Relaxed structures: CrRh3

In CrRh3, one Cr atom in 8 was replaced by Fe or Mo. All runs used one cell of 32 atoms, in which the atoms and the lattice relaxed.

CrRh3 (Pm-3m), spin-polarized, relaxed in r2SCAN+rVV10:
{"group": "Pm-3m", "cell": {"a": 3.771}, "sites": [["Cr", "1a", 0, 0, 0], ["Rh", "3c", 0, 0.5, 0.5]]}

CrRh3 (Pm-3m), spin-polarized, relaxed in HSE06 (doubtful):
{"group": "Pm-3m", "cell": {"a": 3.792}, "sites": [["Cr", "1a", 0, 0, 0], ["Rh", "3c", 0, 0.5, 0.5]]}

Fe substituting for Cr in CrRh3 (Pm-3m), 1 in 8, spin-polarized, relaxed in r2SCAN:
{"group": "Pm-3m", "cell": {"a": 7.56}, "sites": [["Cr", "1b", 0.5, 0.5, 0.5], ["Cr", "3c", 0, 0.5, 0.5], ["Cr", "3d", 0, 0, 0.5], ["Fe", "1a", 0, 0, 0], ["Rh", "12i", 0, 0.2508, 0.2508], ["Rh", "12j", 0.2502, 0.2502, 0.5]]}

Fe substituting for Cr in CrRh3 (Pm-3m), 1 in 8, spin-polarized, relaxed in PBEsol:
{"group": "Pm-3m", "cell": {"a": 7.477}, "sites": [["Cr", "1b", 0.5, 0.5, 0.5], ["Cr", "3c", 0, 0.5, 0.5], ["Cr", "3d", 0, 0, 0.5], ["Fe", "1a", 0, 0, 0], ["Rh", "12i", 0, 0.2512, 0.2512], ["Rh", "12j", 0.2501, 0.2501, 0.5]]}

Fe substituting for Cr in CrRh3 (Pm-3m), 1 in 8, spin-polarized, relaxed in r2SCAN+rVV10:
{"group": "Pm-3m", "cell": {"a": 7.534}, "sites": [["Cr", "1b", 0.5, 0.5, 0.5], ["Cr", "3c", 0, 0.5, 0.5], ["Cr", "3d", 0, 0, 0.5], ["Fe", "1a", 0, 0, 0], ["Rh", "12i", 0, 0.2508, 0.2508], ["Rh", "12j", 0.2502, 0.2502, 0.5]]}

Fe substituting for Cr in CrRh3 (Pm-3m), 1 in 8, spin-polarized, relaxed in HSE06 (doubtful):
{"group": "Pm-3m", "cell": {"a": 7.576}, "sites": [["Cr", "1b", 0.5, 0.5, 0.5], ["Cr", "3c", 0, 0.5, 0.5], ["Cr", "3d", 0, 0, 0.5], ["Fe", "1a", 0, 0, 0], ["Rh", "12i", 0, 0.2504, 0.2504], ["Rh", "12j", 0.2498, 0.2498, 0.5]]}

Mo substituting for Cr in CrRh3 (Pm-3m), 1 in 8, spin-polarized, relaxed in r2SCAN:
{"group": "Pm-3m", "cell": {"a": 7.581}, "sites": [["Cr", "1b", 0.5, 0.5, 0.5], ["Cr", "3c", 0, 0.5, 0.5], ["Cr", "3d", 0, 0, 0.5], ["Mo", "1a", 0, 0, 0], ["Rh", "12i", 0, 0.2503, 0.2503], ["Rh", "12j", 0.2501, 0.2501, 0.5]]}

Mo substituting for Cr in CrRh3 (Pm-3m), 1 in 8, spin-polarized, relaxed in PBEsol:
{"group": "Pm-3m", "cell": {"a": 7.5}, "sites": [["Cr", "1b", 0.5, 0.5, 0.5], ["Cr", "3c", 0, 0.5, 0.5], ["Cr", "3d", 0, 0, 0.5], ["Mo", "1a", 0, 0, 0], ["Rh", "12i", 0, 0.2513, 0.2513], ["Rh", "12j", 0.2504, 0.2504, 0.5]]}

Mo substituting for Cr in CrRh3 (Pm-3m), 1 in 8, spin-polarized, relaxed in r2SCAN+rVV10:
{"group": "Pm-3m", "cell": {"a": 7.555}, "sites": [["Cr", "1b", 0.5, 0.5, 0.5], ["Cr", "3c", 0, 0.5, 0.5], ["Cr", "3d", 0, 0, 0.5], ["Mo", "1a", 0, 0, 0], ["Rh", "12i", 0, 0.2504, 0.2504], ["Rh", "12j", 0.2502, 0.2502, 0.5]]}

Mo substituting for Cr in CrRh3 (Pm-3m), 1 in 8, spin-polarized, relaxed in HSE06:
{"group": "Pm-3m", "cell": {"a": 7.583}, "sites": [["Cr", "1b", 0.5, 0.5, 0.5], ["Cr", "3c", 0, 0.5, 0.5], ["Cr", "3d", 0, 0, 0.5], ["Mo", "1a", 0, 0, 0], ["Rh", "12i", 0, 0.2489, 0.2489], ["Rh", "12j", 0.2498, 0.2498, 0.5]]}
